HfNbS4 (P-4m2)

HfNbS4 was built from HfZrO4 (P-4m2; itself made from ZrO2 by substitution) by replacing Zr by Nb, then replacing O by S.

How was it computed?
VASP relaxed the cell in PBEsol, with PBE PAW potentials (S, Nb_sv, Hf_pv), a 520 eV cutoff, Gaussian smearing of 0.1 eV. A copy was also relaxed with the machine-learned potential MACE-MPA-0.

Computing times, on virtual CPUs of a shared server
Method | k-points | One run
PBEsol (VASP) | 9×9×6 | 95 s on 1 CPU
r2SCAN (VASP) | 9×9×6 | 3.4 min on 2 CPUs
MACE-MPA-0 | n/a | under 1 s on 1 CPU
One run is the wall time to compute the 6-atom cell from scratch, at fixed geometry with those k-points, plus any analysis of its bands, orbitals and charges, which differs between methods.

A machine-learned potential finds that this structure, once disturbed, distorts and gains at least 184 meV per atom. The formation energy's elemental references include the S8 molecule. The density of states is a broadened average over interpolated bands, and can be 20% or more from the value at the Fermi level itself.

What does the calculation predict?
Method | Formation energy (eV/atom) | Volume per atom (Å³) | Density of states at E_F (states/eV per atom)
PBEsol | −1.005 | 18.75 | 0.75
MACE-MPA-0 | −0.951 | 19.55 | n/a

It has no band gap in PBEsol, and the states at the Fermi level are mainly Nb d.

What is known of its stability?
At 0 K, MACE-MPA-0 finds almost no stiffness against one strain.

Where are the atoms?
The crystal is tetragonal (P-4m2). Its primitive cell in extended XYZ format, in Å:
6
Lattice="0 3.0224 -3.0224 0 3.0224 3.0224 6.1573 0 0" pbc="T T T"
S 1.851 1.511 1.511
S 4.838 1.511 1.511
S 4.307 1.511 -1.511
S 1.319 1.511 -1.511
Nb 3.079 3.022 0
Hf 0 0 0